Relaxed structures: Ta2Pt

In Ta2Pt, every Pt atom was replaced by Ni or Ir. Each began in the structure of Ta2Pt, and the atoms and the lattice relaxed within its symmetry.

Ta2Pt (I4/mmm), relaxed in PBEsol (VASP):
{"group": "I4/mmm", "cell": {"a": 2.806, "c": 12.647}, "sites": [["Pt", "2a", 0, 0, 0], ["Ta", "4e", 0, 0, 0.3385]]}

Ta2Pt (I4/mmm), relaxed in MS0 (VASP):
{"group": "I4/mmm", "cell": {"a": 2.789, "c": 12.67}, "sites": [["Pt", "2a", 0, 0, 0], ["Ta", "4e", 0, 0, 0.339]]}

Ta2Pt (I4/mmm), relaxed in revTPSS (VASP):
{"group": "I4/mmm", "cell": {"a": 2.81, "c": 12.64}, "sites": [["Pt", "2a", 0, 0, 0], ["Ta", "4e", 0, 0, 0.3384]]}

Ta2Pt (I4/mmm), relaxed in vdW-DF-C09 (SIESTA):
{"group": "I4/mmm", "cell": {"a": 2.811, "c": 12.655}, "sites": [["Pt", "2a", 0, 0, 0], ["Ta", "4e", 0, 0, 0.3384]]}

Ta2Ni (I4/mmm), unstable to distortion according to a learned potential, relaxed in r2SCAN (VASP):
{"group": "I4/mmm", "cell": {"a": 2.79, "c": 11.933}, "sites": [["Ni", "2a", 0, 0, 0], ["Ta", "4e", 0, 0, 0.3466]]}

Ta2Ni (I4/mmm), unstable to distortion according to a learned potential, relaxed in PBEsol (VASP):
{"group": "I4/mmm", "cell": {"a": 2.775, "c": 11.839}, "sites": [["Ni", "2a", 0, 0, 0], ["Ta", "4e", 0, 0, 0.3468]]}

Ta2Ni (I4/mmm), unstable to distortion according to a learned potential, relaxed in MS0 (VASP):
{"group": "I4/mmm", "cell": {"a": 2.756, "c": 11.898}, "sites": [["Ni", "2a", 0, 0, 0], ["Ta", "4e", 0, 0, 0.3467]]}

Ta2Ni (I4/mmm), unstable to distortion according to a learned potential, relaxed in revTPSS (VASP):
{"group": "I4/mmm", "cell": {"a": 2.782, "c": 11.8}, "sites": [["Ni", "2a", 0, 0, 0], ["Ta", "4e", 0, 0, 0.3469]]}

Ta2Ni (I4/mmm), unstable to distortion according to a learned potential, relaxed in vdW-DF-C09 (SIESTA):
{"group": "I4/mmm", "cell": {"a": 2.776, "c": 11.865}, "sites": [["Ni", "2a", 0, 0, 0], ["Ta", "4e", 0, 0, 0.3468]]}

Ta2Ir (I4/mmm), relaxed in r2SCAN (VASP):
{"group": "I4/mmm", "cell": {"a": 2.889, "c": 12.11}, "sites": [["Ir", "2a", 0, 0, 0], ["Ta", "4e", 0, 0, 0.3436]]}

Ta2Ir (I4/mmm), relaxed in PBEsol (VASP):
{"group": "I4/mmm", "cell": {"a": 2.86, "c": 12.114}, "sites": [["Ir", "2a", 0, 0, 0], ["Ta", "4e", 0, 0, 0.3435]]}

Ta2Ir (I4/mmm), relaxed in MS0 (VASP):
{"group": "I4/mmm", "cell": {"a": 2.848, "c": 12.11}, "sites": [["Ir", "2a", 0, 0, 0], ["Ta", "4e", 0, 0, 0.3441]]}

Ta2Ir (I4/mmm), relaxed in revTPSS (VASP):
{"group": "I4/mmm", "cell": {"a": 2.862, "c": 12.122}, "sites": [["Ir", "2a", 0, 0, 0], ["Ta", "4e", 0, 0, 0.3434]]}

Ta2Ir (I4/mmm), relaxed in vdW-DF-C09 (SIESTA):
{"group": "I4/mmm", "cell": {"a": 2.868, "c": 12.096}, "sites": [["Ir", "2a", 0, 0, 0], ["Ta", "4e", 0, 0, 0.3431]]}

Ta2Ni (I4/mmm), held on the lattice of Ta2Pt, relaxed in r2SCAN (VASP):
{"group": "I4/mmm", "cell": {"a": 2.825, "c": 12.725}, "sites": [["Ni", "2a", 0, 0, 0], ["Ta", "4e", 0, 0, 0.3454]]}

Ta2Ni (I4/mmm), held on the lattice of Ta2Pt, relaxed in PBEsol (VASP):
{"group": "I4/mmm", "cell": {"a": 2.806, "c": 12.647}, "sites": [["Ni", "2a", 0, 0, 0], ["Ta", "4e", 0, 0, 0.3456]]}

Ta2Ni (I4/mmm), held on the lattice of Ta2Pt, relaxed in MS0 (VASP):
{"group": "I4/mmm", "cell": {"a": 2.789, "c": 12.67}, "sites": [["Ni", "2a", 0, 0, 0], ["Ta", "4e", 0, 0, 0.3457]]}

Ta2Ni (I4/mmm), held on the lattice of Ta2Pt, relaxed in revTPSS (VASP):
{"group": "I4/mmm", "cell": {"a": 2.81, "c": 12.64}, "sites": [["Ni", "2a", 0, 0, 0], ["Ta", "4e", 0, 0, 0.3456]]}

Ta2Ni (I4/mmm), held on the lattice of Ta2Pt, relaxed in vdW-DF-C09 (SIESTA):
{"group": "I4/mmm", "cell": {"a": 2.811, "c": 12.655}, "sites": [["Ni", "2a", 0, 0, 0], ["Ta", "4e", 0, 0, 0.3457]]}
